Relaxed structures: W2S3Se

Sheets with different numbers of (001) layers were taken from layered W2S3Se, stacked as in the bulk. Indices refer to the conventional cell of the ordered crystal (P21/m). On the hexagonal axes of the simpler crystal in which S and Se aren't told apart, (001) is of the type {0001}. Each sheet stands free in vacuum, and its atoms and in-plane lattice relaxed.

W2S3Se (P21/m), relaxed in PBE+D3(BJ) (GPAW):
{"group": "P2_1/m", "cell": {"a": 5.51, "b": 3.184, "c": 12.346, "beta": 90.43}, "sites": [["S", "2e", 0.0852, 0.25, 0.1167], ["S", "2e", 0.0891, 0.25, 0.371], ["S", "2e", 0.4144, 0.25, 0.8811], ["Se", "2e", 0.4091, 0.25, 0.6159], ["W", "2e", 0.0764, 0.25, 0.756], ["W", "2e", 0.4183, 0.25, 0.2442]]}

A sheet of W2S3Se (P21/m), 1 layer, relaxed in PBE+D3(BJ) (GPAW):
6
Lattice="3.1887 0 0 0 5.5172 0 0 0 16.3032" pbc="T T F"
S 2.392 0.459 6.497
S 0.797 3.221 6.526
W 2.392 2.287 8.074
W 0.797 5.072 8.073
S 2.392 0.461 9.636
Se 0.797 3.221 9.809

A sheet of W2S3Se (P21/m), 2 layers, relaxed in PBE+D3(BJ) (GPAW):
12
Lattice="3.1859 0 0 0 5.5136 0 0 0 22.4712" pbc="T T F"
S 2.389 0.462 6.487
S 0.796 3.222 6.517
W 2.389 2.287 8.065
W 0.796 5.073 8.063
S 2.389 0.46 9.63
Se 0.796 3.225 9.793
Se 2.389 2.19 12.678
S 0.796 4.955 12.841
W 2.389 0.342 14.408
W 0.796 3.129 14.406
S 2.389 2.194 15.954
S 0.796 4.954 15.984
